Relaxed structures: PtSeTe

One point defect at a time was put into PtSeTe: Pt-on-Se antisite; Se-on-Te antisite. The perfect cell has 24 atoms. Its lattice was held, and the atoms relaxed.

PtSeTe (P-3m1), relaxed in PBE (GPAW):
{"group": "P-3m1", "cell": {"a": 3.948, "c": 10.371}, "sites": [["Pt", "1a", 0, 0, 0], ["Pt", "1b", 0, 0, 0.5], ["Se", "2d", "1/3", "2/3", 0.6173], ["Te", "2d", "1/3", "2/3", 0.1371]]}

A neutral Pt-on-Se antisite in PtSeTe (P-3m1), 24-atom cell, relaxed in PBE (GPAW):
{"group": "P3m1", "cell": {"a": 7.896, "c": 10.371}, "sites": [["Pt", "1a", 0, 0, 0.3394], ["Pt", "1c", "2/3", "1/3", 0.0144], ["Pt", "1c", "2/3", "1/3", 0.4934], ["Pt", "3d", 0.1655, 0.331, 0.4926], ["Pt", "3d", 0.1666, 0.3331, 0.0059], ["Se", "1b", "1/3", "2/3", 0.6231], ["Se", "3d", 0.0038, 0.5019, 0.3798], ["Se", "3d", 0.3239, 0.162, 0.6039], ["Te", "1a", 0, 0, 0.8682], ["Te", "1b", "1/3", "2/3", 0.1423], ["Te", "3d", 0.3147, 0.1573, 0.1527], ["Te", "3d", 0.5007, 0.0013, 0.8715]]}

A neutral Se-on-Te antisite in PtSeTe (P-3m1), 24-atom cell, relaxed in PBE (GPAW):
{"group": "P3m1", "cell": {"a": 7.896, "c": 10.371}, "sites": [["Pt", "1b", "1/3", "2/3", 0.0007], ["Pt", "1b", "1/3", "2/3", 0.4993], ["Pt", "3d", 0.3293, 0.1646, 0.0018], ["Pt", "3d", 0.3332, 0.1666, 0.4997], ["Se", "1a", 0, 0, 0.1223], ["Se", "1a", 0, 0, 0.6164], ["Se", "1c", "2/3", "1/3", 0.3827], ["Se", "3d", 0.0008, 0.5004, 0.6168], ["Se", "3d", 0.1667, 0.3334, 0.3818], ["Te", "1c", "2/3", "1/3", 0.8727], ["Te", "3d", 0.001, 0.5005, 0.1388], ["Te", "3d", 0.167, 0.334, 0.8631]]}
